Relaxed structures: Be2C

Hydrostatic pressure was applied to Be2C. The atoms and the lattice relaxed at each pressure.

Be2C (Fm-3m), relaxed in RPBE (GPAW):
{"group": "Fm-3m", "cell": {"a": 4.376}, "sites": [["Be", "8c", 0.25, 0.25, 0.25], ["C", "4a", 0, 0, 0]]}

Be2C (Fm-3m), at 5 GPa, relaxed in PBEsol (Quantum ESPRESSO):
{"group": "Fm-3m", "cell": {"a": 4.277}, "sites": [["Be", "8c", 0.25, 0.25, 0.25], ["C", "4a", 0, 0, 0]]}

Be2C (Fm-3m), at 5 GPa, relaxed in RPBE (GPAW):
{"group": "Fm-3m", "cell": {"a": 4.34}, "sites": [["Be", "8c", 0.25, 0.25, 0.25], ["C", "4a", 0, 0, 0]]}

Be2C (Fm-3m), at 5 GPa, relaxed in r2SCAN (VASP):
{"group": "Fm-3m", "cell": {"a": 4.294}, "sites": [["Be", "8c", 0.25, 0.25, 0.25], ["C", "4a", 0, 0, 0]]}

Be2C (Fm-3m), at 10 GPa, relaxed in PBEsol (Quantum ESPRESSO):
{"group": "Fm-3m", "cell": {"a": 4.246}, "sites": [["Be", "8c", 0.25, 0.25, 0.25], ["C", "4a", 0, 0, 0]]}

Be2C (Fm-3m), at 10 GPa, relaxed in RPBE (GPAW):
{"group": "Fm-3m", "cell": {"a": 4.308}, "sites": [["Be", "8c", 0.25, 0.25, 0.25], ["C", "4a", 0, 0, 0]]}

Be2C (Fm-3m), at 10 GPa, relaxed in r2SCAN (VASP):
{"group": "Fm-3m", "cell": {"a": 4.263}, "sites": [["Be", "8c", 0.25, 0.25, 0.25], ["C", "4a", 0, 0, 0]]}

Be2C (Fm-3m), at 15 GPa, relaxed in PBEsol (Quantum ESPRESSO):
{"group": "Fm-3m", "cell": {"a": 4.218}, "sites": [["Be", "8c", 0.25, 0.25, 0.25], ["C", "4a", 0, 0, 0]]}

Be2C (Fm-3m), at 15 GPa, relaxed in RPBE (GPAW):
{"group": "Fm-3m", "cell": {"a": 4.278}, "sites": [["Be", "8c", 0.25, 0.25, 0.25], ["C", "4a", 0, 0, 0]]}

Be2C (Fm-3m), at 15 GPa, relaxed in r2SCAN (VASP):
{"group": "Fm-3m", "cell": {"a": 4.234}, "sites": [["Be", "8c", 0.25, 0.25, 0.25], ["C", "4a", 0, 0, 0]]}

Be2C (Fm-3m), at 20 GPa, relaxed in PBEsol (Quantum ESPRESSO):
{"group": "Fm-3m", "cell": {"a": 4.192}, "sites": [["Be", "8c", 0.25, 0.25, 0.25], ["C", "4a", 0, 0, 0]]}

Be2C (Fm-3m), at 20 GPa, relaxed in RPBE (GPAW):
{"group": "Fm-3m", "cell": {"a": 4.25}, "sites": [["Be", "8c", 0.25, 0.25, 0.25], ["C", "4a", 0, 0, 0]]}

Be2C (Fm-3m), at 20 GPa, relaxed in r2SCAN (VASP):
{"group": "Fm-3m", "cell": {"a": 4.208}, "sites": [["Be", "8c", 0.25, 0.25, 0.25], ["C", "4a", 0, 0, 0]]}
